Relaxed structures: ScZrGa2Ge2

In ScZrGa2Ge2, one Sc atom in 6 was replaced by Ti, Mn or Hf. All runs used one cell of 36 atoms, in which the atoms and the lattice relaxed.

ScZrGa2Ge2 (C2), relaxed in r2SCAN:
{"group": "C2", "cell": {"a": 3.887, "b": 13.876, "c": 3.976, "beta": 90.11}, "sites": [["Ga", "2a", 0, 0.4981, 0], ["Ga", "2b", 0, 0.9984, 0.5], ["Ge", "2a", 0, 0.1825, 0], ["Ge", "2a", 0, 0.8254, 0], ["Sc", "2b", 0, 0.3503, 0.5], ["Zr", "2b", 0, 0.6454, 0.5]]}

ScZrGa2Ge2 (C2), relaxed in PBEsol:
{"group": "C2", "cell": {"a": 3.865, "b": 13.679, "c": 3.95, "beta": 90.11}, "sites": [["Ga", "2a", 0, 0.4982, 0], ["Ga", "2b", 0, 0.9985, 0.5], ["Ge", "2a", 0, 0.1809, 0], ["Ge", "2a", 0, 0.8258, 0], ["Sc", "2b", 0, 0.3499, 0.5], ["Zr", "2b", 0, 0.6468, 0.5]]}

ScZrGa2Ge2 (C2), relaxed in r2SCAN+rVV10:
{"group": "C2", "cell": {"a": 3.876, "b": 13.793, "c": 3.967, "beta": 90.13}, "sites": [["Ga", "2a", 0, 0.498, 0], ["Ga", "2b", 0, 0.9983, 0.5], ["Ge", "2a", 0, 0.1821, 0], ["Ge", "2a", 0, 0.8258, 0], ["Sc", "2b", 0, 0.3501, 0.5], ["Zr", "2b", 0, 0.6457, 0.5]]}

Ti substituting for Sc in ScZrGa2Ge2 (C2), 1 in 6, relaxed in r2SCAN:
36
Lattice="7.8991 3.8593 0 0.0057 -5.8006 -6.9533 -0.0057 5.8006 -6.9533" pbc="T T T"
Zr 1.971 1.923 -11.9
Zr 5.925 1.928 -11.877
Ge 3.94 3.853 -11.36
Ge 0.023 0 -11.32
Ge 3.929 -0.004 -11.32
Ge 0.042 -1.898 -9.374
Ge 0.027 1.898 -9.366
Ge 3.91 1.894 -9.374
Ti 1.976 -0.002 -8.965
Sc 5.944 0.008 -9.032
Sc 5.906 3.847 -9.032
Sc 1.969 3.87 -9.041
Ga 1.974 -1.916 -7.012
Ga 5.938 -1.942 -6.976
Ga 0.013 0.005 -7.012
Ga 3.939 -0.009 -7.012
Ga 7.902 -0.005 -6.98
Ga 1.978 1.913 -7.012
Ga 5.925 1.928 -6.971
Ga 3.949 3.86 -6.98
Ga 1.97 5.799 -6.98
Ga 5.913 5.797 -6.976
Ga 7.891 7.716 -6.981
Zr 1.976 -0.002 -4.943
Zr 5.915 -0.014 -4.935
Zr 1.974 3.873 -4.947
Zr 5.935 3.869 -4.935
Ge 0.006 1.944 -4.406
Ge 3.952 1.939 -4.415
Ge 7.899 1.917 -4.415
Ge -0.001 0 -2.45
Ge 3.952 -0.004 -2.45
Ge 3.919 3.899 -2.413
Sc 1.977 1.927 -2.087
Sc 5.925 1.928 -2.088
Ga 3.954 1.94 -0.028

Ti substituting for Sc in ScZrGa2Ge2 (C2), 1 in 6, relaxed in PBEsol:
36
Lattice="7.8482 3.8384 0 0.0061 -5.77 -6.8558 -0.0061 5.77 -6.8558" pbc="T T T"
Zr 1.959 1.915 -11.714
Zr 5.887 1.917 -11.695
Ge 0.02 -0.001 -11.192
Ge 3.906 -0.004 -11.192
Ge 3.914 3.834 -11.221
Ge 0.04 -1.888 -9.242
Ge 0.025 1.889 -9.238
Ge 3.886 1.884 -9.242
Sc 5.906 0.008 -8.911
Sc 1.957 3.845 -8.917
Sc 5.868 3.826 -8.911
Ti 1.963 -0.002 -8.848
Ga 1.961 -1.908 -6.907
Ga 5.899 -1.931 -6.878
Ga 0.01 0.005 -6.907
Ga 3.916 -0.01 -6.907
Ga 7.851 -0.003 -6.88
Ga 1.965 1.904 -6.907
Ga 5.887 1.917 -6.873
Ga 3.923 3.838 -6.88
Ga 1.957 5.768 -6.881
Ga 5.875 5.765 -6.878
Ga 7.841 7.673 -6.882
Zr 1.963 -0.002 -4.853
Zr 1.961 3.851 -4.858
Zr 5.879 -0.014 -4.846
Zr 5.895 3.848 -4.846
Ge 0.006 1.932 -4.365
Ge 3.926 1.927 -4.372
Ge 7.848 1.908 -4.372
Ge 0.001 0 -2.402
Ge 3.925 -0.004 -2.402
Ge 3.895 3.877 -2.382
Sc 1.963 1.92 -2.061
Sc 5.887 1.917 -2.063
Ga 3.927 1.931 -0.026

Mn substituting for Sc in ScZrGa2Ge2 (C2), 1 in 6, spin-polarized, relaxed in r2SCAN:
36
Lattice="7.9119 3.8648 0 0.0047 -5.8068 -6.9453 -0.0047 5.8068 -6.9453" pbc="T T T"
Zr 1.974 1.93 -11.864
Zr 5.935 1.931 -11.871
Ge 0.015 -0.002 -11.361
Ge 3.943 -0.001 -11.361
Ge 3.956 3.865 -11.333
Ge 0.045 -1.89 -9.371
Ge 0.039 1.89 -9.367
Ge 3.913 1.887 -9.371
Mn 1.979 -0.002 -9.069
Sc 5.958 0.005 -9.017
Sc 1.973 3.876 -9.024
Sc 5.911 3.856 -9.017
Ga 0.013 -3.848 -6.969
Ga 3.954 -3.849 -6.972
Ga 1.977 -1.882 -7.014
Ga 5.945 -1.934 -6.966
Ga 0.037 0.005 -7.017
Ga 3.921 -0.008 -7.017
Ga 1.981 1.879 -7.014
Ga 5.935 1.931 -6.957
Ga 0.003 3.845 -6.972
Ga 3.945 3.845 -6.969
Ga 1.974 5.805 -6.963
Ga 5.924 5.796 -6.966
Zr 1.979 -0.002 -4.916
Zr 5.945 -0.006 -4.917
Zr 1.979 3.874 -4.918
Zr 5.925 3.868 -4.917
Ge 3.961 1.932 -4.384
Ge 7.908 1.93 -4.384
Ge 7.909 5.803 -4.387
Ge 3.966 -0.001 -2.408
Ge 3.914 3.914 -2.421
Ge 7.904 3.863 -2.408
Sc 1.98 1.928 -2.079
Sc 5.935 1.931 -2.072

Mn substituting for Sc in ScZrGa2Ge2 (C2), 1 in 6, spin-polarized, relaxed in PBEsol:
36
Lattice="7.8323 3.8336 0 0.0062 -5.7631 -6.8593 -0.0062 5.7631 -6.8593" pbc="T T T"
Zr 1.953 1.914 -11.711
Zr 5.875 1.915 -11.704
Ge 0.02 -0.002 -11.246
Ge 3.898 -0.002 -11.246
Ge 3.91 3.832 -11.207
Ge 0.074 -1.846 -9.262
Ge 3.86 -1.848 -9.257
Ge 0.058 1.844 -9.257
Ge 3.844 1.842 -9.262
Mn 1.959 -0.002 -8.855
Sc 5.915 0.016 -8.91
Sc 1.951 3.844 -8.921
Sc 5.835 3.813 -8.91
Ga 0.014 -3.811 -6.881
Ga 3.918 -3.81 -6.886
Ga 1.959 -1.867 -6.931
Ga 5.891 -1.92 -6.883
Ga 0.035 0.005 -6.935
Ga 3.883 -0.009 -6.935
Ga 1.959 1.863 -6.931
Ga 5.875 1.915 -6.865
Ga 0 3.806 -6.886
Ga 3.904 3.807 -6.881
Ga 5.86 5.75 -6.883
Ga 1.953 5.761 -6.883
Zr 1.959 3.845 -4.852
Zr 1.959 -0.002 -4.838
Zr 5.88 -0.013 -4.839
Zr 5.871 3.842 -4.839
Ge 0.002 1.927 -4.348
Ge 3.922 1.92 -4.345
Ge 7.828 1.909 -4.345
Ge 3.923 -0.002 -2.374
Ge 7.827 3.831 -2.374
Sc 1.961 1.915 -2.061
Sc 5.875 1.915 -2.052

Hf substituting for Sc in ScZrGa2Ge2 (C2), 1 in 6, relaxed in r2SCAN:
36
Lattice="7.9212 3.8667 0 0.0055 -5.8111 -6.9767 -0.0055 5.8111 -6.9767" pbc="T T T"
Zr 1.979 1.929 -11.94
Zr 5.942 1.931 -11.921
Ge 0.009 0 -11.391
Ge 3.954 -0.004 -11.391
Ge 3.955 3.867 -11.399
Ge 3.963 1.933 -9.428
Ge 7.921 1.93 -9.428
Ge 7.915 5.802 -9.423
Sc 5.943 -0.003 -9.059
Sc 1.977 3.87 -9.063
Sc 5.941 3.866 -9.059
Hf 1.981 -0.002 -9.029
Ga 1.98 -1.942 -7.001
Ga 5.95 -1.946 -6.998
Ga 3.969 -0.005 -6.997
Ga 7.92 -0.007 -7.005
Ga 1.982 1.939 -7.001
Ga 5.942 1.931 -6.999
Ga 3.964 3.87 -7.005
Ga 7.915 3.868 -6.997
Ga 1.976 5.809 -7.005
Ga 5.934 5.809 -6.998
Ga 7.913 7.738 -7.004
Zr 5.937 -0.009 -4.951
Zr 1.978 3.878 -4.963
Zr 5.947 3.872 -4.951
Zr 1.981 -0.002 -4.948
Ge 0.003 -1.94 -4.427
Ge 0.002 1.941 -4.422
Ge 3.959 1.937 -4.427
Ge 0.002 0.001 -2.454
Ge 3.961 -0.004 -2.454
Ge 3.963 3.872 -2.446
Sc 1.98 1.937 -2.086
Sc 5.942 1.931 -2.087
Ga 3.966 1.937 -0.028

Hf substituting for Sc in ScZrGa2Ge2 (C2), 1 in 6, relaxed in PBEsol:
36
Lattice="7.87 3.8465 0 0.006 -5.782 -6.8776 -0.006 5.782 -6.8776" pbc="T T T"
Zr 1.966 1.92 -11.751
Zr 5.904 1.921 -11.736
Ge 0.007 0 -11.254
Ge 3.93 -0.004 -11.254
Ge 3.93 3.848 -11.259
Ge 3.94 1.925 -9.288
Ge 7.867 1.918 -9.288
Ge 7.861 5.775 -9.284
Hf 1.968 -0.002 -8.913
Sc 5.904 -0.004 -8.937
Sc 1.965 3.849 -8.939
Sc 5.903 3.846 -8.937
Ga 1.968 -1.933 -6.898
Ga 5.91 -1.936 -6.898
Ga 3.944 -0.006 -6.893
Ga 7.869 -0.007 -6.904
Ga 1.969 1.929 -6.898
Ga 5.904 1.921 -6.899
Ga 3.938 3.85 -6.904
Ga 7.863 3.848 -6.893
Ga 1.963 5.78 -6.905
Ga 5.897 5.778 -6.898
Ga 7.862 7.698 -6.904
Zr 1.968 -0.002 -4.858
Zr 5.901 -0.009 -4.862
Zr 1.965 3.858 -4.874
Zr 5.906 3.851 -4.862
Ge 0.003 -1.93 -4.385
Ge 0.001 1.93 -4.382
Ge 3.934 1.926 -4.385
Ge 0.002 0 -2.409
Ge 3.935 -0.005 -2.409
Ge 3.94 3.85 -2.407
Sc 1.966 1.929 -2.062
Sc 5.904 1.921 -2.063
Ga 3.939 1.927 -0.026

Hf substituting for Sc in ScZrGa2Ge2 (C2), 1 in 6, relaxed in r2SCAN+rVV10:
36
Lattice="7.9013 3.8554 0 0.0064 -5.7962 -6.9352 -0.0064 5.7962 -6.9352" pbc="T T T"
Zr 1.974 1.924 -11.865
Zr 5.927 1.926 -11.848
Ge 0.008 0 -11.327
Ge 3.945 -0.004 -11.327
Ge 3.945 3.856 -11.335
Ge 3.954 1.928 -9.366
Ge 7.9 1.923 -9.366
Ge 7.894 5.787 -9.362
Hf 1.976 -0.002 -8.979
Sc 5.928 -0.004 -9.007
Sc 1.971 3.859 -9.011
Sc 5.926 3.855 -9.007
Ga 1.975 -1.938 -6.96
Ga 5.936 -1.941 -6.957
Ga 3.96 -0.006 -6.956
Ga 7.901 -0.008 -6.964
Ga 1.977 1.934 -6.96
Ga 5.927 1.926 -6.958
Ga 3.953 3.859 -6.964
Ga 7.894 3.857 -6.956
Ga 1.97 5.794 -6.964
Ga 5.918 5.793 -6.957
Ga 7.892 7.716 -6.964
Zr 1.976 -0.002 -4.916
Zr 5.923 -0.01 -4.918
Zr 1.973 3.868 -4.93
Zr 5.931 3.861 -4.918
Ge 0.003 -1.935 -4.404
Ge 0.001 1.936 -4.4
Ge 3.95 1.931 -4.404
Ge 0.002 0.001 -2.434
Ge 3.951 -0.005 -2.434
Ge 3.953 3.861 -2.427
Sc 1.975 1.932 -2.076
Sc 5.927 1.926 -2.077
Ga 3.956 1.931 -0.029
